Relaxed structures: PuTl3

In PuTl3, every Tl atom was replaced by Al, Ga or Cd. Each began in the structure of PuTl3, and the atoms and the lattice relaxed within its symmetry.

PuTl3 (Pm-3m), spin-polarized, relaxed in TM (VASP):
{"group": "Pm-3m", "cell": {"a": 4.679}, "sites": [["Pu", "1a", 0, 0, 0], ["Tl", "3c", 0, 0.5, 0.5]]}

PuAl3 (Pm-3m), spin-polarized, relaxed in TM (VASP):
{"group": "Pm-3m", "cell": {"a": 4.193}, "sites": [["Al", "3c", 0, 0.5, 0.5], ["Pu", "1a", 0, 0, 0]]}

PuGa3 (Pm-3m), spin-polarized, relaxed in TM (VASP):
{"group": "Pm-3m", "cell": {"a": 4.176}, "sites": [["Ga", "3c", 0, 0.5, 0.5], ["Pu", "1a", 0, 0, 0]]}

PuCd3 (Pm-3m), spin-polarized, not the ground state, relaxed in LDA (our DFT code):
{"group": "Pm-3m", "cell": {"a": 4.508}, "sites": [["Cd", "3c", 0, 0.5, 0.5], ["Pu", "1a", 0, 0, 0]]}

PuCd3 (Pm-3m), spin-polarized, not the ground state, relaxed in r2SCAN (VASP):
{"group": "Pm-3m", "cell": {"a": 4.647}, "sites": [["Cd", "3c", 0, 0.5, 0.5], ["Pu", "1a", 0, 0, 0]]}

PuCd3 (Pm-3m), spin-polarized, not the ground state, relaxed in TM (VASP):
{"group": "Pm-3m", "cell": {"a": 4.572}, "sites": [["Cd", "3c", 0, 0.5, 0.5], ["Pu", "1a", 0, 0, 0]]}

PuCd3 (Pm-3m), spin-polarized, not the ground state, relaxed in HSE06 (our DFT code) (doubtful: the cells may be in different spin or electronic states, so their differences needn't come from the stated change):
{"group": "Pm-3m", "cell": {"a": 4.73}, "sites": [["Cd", "3c", 0, 0.5, 0.5], ["Pu", "1a", 0, 0, 0]]}
